Relaxed structures: MoMnGaC

Films of MoMnGaC with (11-20) faces were cut to different thicknesses. Each has the bulk's composition, and bare surfaces. The in-plane lattice was held at the bulk's, and all atoms relaxed.

The (11-20) surface of MoMnGaC (P-3m1), 4.4 Å film, spin-polarized, relaxed in r2SCAN:
24
Lattice="12.8102 0 0 0 5.1493 0 0 0 15.947" pbc="T T F"
C 0 2.575 6.287
Ga 3.274 0.683 6.602
Mn 7.49 0.967 6.587
Mo 11.634 1.01 6.63
C 6.405 2.575 6.555
Mo 1.176 4.14 6.63
Mn 5.32 4.182 6.587
Ga 9.536 4.467 6.602
C 0 0 7.973
C 6.405 0 7.973
Mo 1.153 1.75 7.973
Mn 5.402 1.679 7.973
Ga 9.484 1.928 7.973
Ga 3.326 3.221 7.973
Mo 11.657 3.399 7.973
Mn 7.409 3.47 7.973
Ga 3.274 0.683 9.345
Mo 11.634 1.01 9.317
Mo 1.176 4.14 9.317
Ga 9.536 4.467 9.345
Mn 7.49 0.967 9.36
C 6.405 2.575 9.392
Mn 5.32 4.182 9.36
C 0 2.575 9.66

The (11-20) surface of MoMnGaC (P-3m1), 4.4 Å film, spin-polarized, relaxed in PBEsol:
24
Lattice="12.678 0 0 0 5.1054 0 0 0 15.947" pbc="T T F"
C 0 2.553 6.3
Ga 3.298 0.68 6.607
Mo 11.497 0.992 6.636
C 6.339 2.553 6.576
Mo 1.18 4.113 6.636
Ga 9.38 4.425 6.607
Mn 7.38 0.991 6.653
Mn 5.298 4.114 6.653
C 0 0 7.973
C 6.339 0 7.973
Mn 5.356 1.65 7.973
Mo 1.148 1.737 7.973
Ga 9.355 1.909 7.973
Ga 3.323 3.196 7.973
Mo 11.53 3.369 7.973
Mn 7.322 3.456 7.973
Ga 3.298 0.68 9.34
Mn 7.38 0.991 9.294
Mo 11.497 0.992 9.31
Mo 1.18 4.113 9.31
Mn 5.298 4.114 9.294
Ga 9.38 4.425 9.34
C 6.339 2.553 9.371
C 0 2.553 9.647

The (11-20) surface of MoMnGaC (P-3m1), 5.9 Å film, spin-polarized, relaxed in r2SCAN:
32
Lattice="12.8102 0 0 0 5.1493 0 0 0 17.4205" pbc="T T F"
C 0 2.575 6.278
Mn 7.473 0.955 6.579
Mo 11.652 1.001 6.58
C 6.405 2.575 6.553
Mo 1.158 4.149 6.58
Mn 5.337 4.194 6.579
Ga 3.298 0.668 6.726
Ga 9.513 4.482 6.726
C 0 0 7.907
Mo 1.188 1.745 7.935
Ga 9.496 1.861 7.86
Ga 3.314 3.289 7.86
Mo 11.622 3.404 7.935
C 6.405 0 7.952
Mn 5.393 1.688 7.965
Mn 7.418 3.461 7.965
Mo 11.622 0.829 9.485
Mn 7.418 0.887 9.456
C 0 2.575 9.514
C 6.405 2.575 9.468
Mo 1.188 4.32 9.485
Mn 5.393 4.263 9.456
Ga 3.314 0.714 9.561
Ga 9.496 4.435 9.561
Ga 9.513 1.907 10.694
Ga 3.298 3.242 10.694
Mo 1.158 1.574 10.84
Mn 5.337 1.62 10.842
Mn 7.473 3.53 10.842
Mo 11.652 3.575 10.84
C 6.405 0 10.867
C 0 0 11.143

The (11-20) surface of MoMnGaC (P-3m1), 5.9 Å film, spin-polarized, relaxed in PBEsol:
32
Lattice="12.678 0 0 0 5.1054 0 0 0 17.4205" pbc="T T F"
C 0 2.553 6.306
Mo 11.52 0.976 6.595
C 6.339 2.553 6.6
Mo 1.158 4.13 6.595
Ga 3.311 0.662 6.707
Mn 7.364 0.98 6.698
Mn 5.314 4.125 6.698
Ga 9.367 4.444 6.707
C 0 0 7.931
Mo 1.186 1.723 7.935
Ga 9.37 1.845 7.881
Ga 3.308 3.261 7.881
Mo 11.492 3.383 7.935
C 6.339 0 7.989
Mn 5.339 1.668 7.969
Mn 7.339 3.438 7.969
C 6.339 2.553 9.431
Ga 3.308 0.708 9.54
Mo 11.492 0.83 9.485
Mn 7.339 0.885 9.451
C 0 2.553 9.489
Mn 5.339 4.22 9.451
Mo 1.186 4.275 9.485
Ga 9.37 4.397 9.54
Mn 5.314 1.573 10.722
Ga 9.367 1.891 10.713
Ga 3.311 3.214 10.713
Mn 7.364 3.533 10.722
C 6.339 0 10.82
Mo 1.158 1.577 10.825
Mo 11.52 3.528 10.825
C 0 0 11.114

The (11-20) surface of MoMnGaC (P-3m1), 7.4 Å film, spin-polarized, relaxed in r2SCAN:
40
Lattice="12.8102 0 0 0 5.1493 0 0 0 18.894" pbc="T T F"
C 0 2.575 6.282
C 6.405 2.575 6.547
Mn 7.486 0.959 6.589
Mo 11.63 0.997 6.594
Mo 1.18 4.152 6.594
Mn 5.325 4.191 6.589
Ga 3.297 0.686 6.663
Ga 9.513 4.463 6.663
C 0 0 7.91
Mo 1.171 1.752 7.938
Ga 9.493 1.857 7.888
Ga 3.318 3.292 7.888
Mo 11.639 3.398 7.938
C 6.405 0 7.955
Mn 5.394 1.687 7.966
Mn 7.416 3.463 7.966
Ga 3.316 0.86 9.447
Mn 7.46 0.872 9.447
Mo 11.568 0.852 9.447
C 0 2.575 9.447
C 6.405 2.575 9.447
Mo 1.242 4.298 9.447
Mn 5.35 4.277 9.447
Ga 9.494 4.29 9.447
C 6.405 0 10.939
Mn 5.394 1.687 10.928
Mn 7.416 3.463 10.928
C 0 0 10.984
Mo 1.171 1.752 10.956
Ga 9.493 1.857 11.005
Ga 3.318 3.292 11.005
Mo 11.639 3.398 10.956
Ga 3.297 0.686 12.231
Ga 9.513 4.463 12.231
Mn 7.486 0.959 12.305
Mo 11.63 0.997 12.3
C 6.405 2.575 12.347
Mo 1.18 4.152 12.3
Mn 5.325 4.191 12.305
C 0 2.575 12.612

The (11-20) surface of MoMnGaC (P-3m1), 7.4 Å film, spin-polarized, relaxed in PBEsol:
40
Lattice="12.678 0 0 0 5.1054 0 0 0 18.894" pbc="T T F"
C 0 2.553 6.308
Mo 11.499 0.975 6.607
C 6.339 2.553 6.588
Mo 1.179 4.131 6.607
Ga 3.329 0.672 6.681
Mn 7.347 0.98 6.695
Mn 5.331 4.126 6.695
Ga 9.349 4.433 6.681
C 0 0 7.93
Mo 1.165 1.736 7.945
Ga 9.347 1.84 7.905
Ga 3.331 3.265 7.905
Mo 11.513 3.37 7.945
C 6.339 0 8.011
Mn 5.357 1.675 7.986
Mn 7.321 3.43 7.986
Mo 11.441 0.844 9.447
Ga 3.33 0.853 9.447
Mn 7.355 0.858 9.447
C 0 2.553 9.447
C 6.339 2.553 9.447
Mn 5.323 4.248 9.447
Mo 1.237 4.261 9.447
Ga 9.348 4.252 9.447
C 6.339 0 10.883
Mo 1.165 1.736 10.949
Mn 5.357 1.675 10.908
Mn 7.321 3.43 10.908
Mo 11.513 3.37 10.949
C 0 0 10.964
Ga 9.347 1.84 10.989
Ga 3.331 3.265 10.989
Ga 3.329 0.672 12.213
Mn 7.347 0.98 12.199
Mn 5.331 4.126 12.199
Ga 9.349 4.433 12.213
Mo 11.499 0.975 12.287
C 6.339 2.553 12.306
Mo 1.179 4.131 12.287
C 0 2.553 12.586
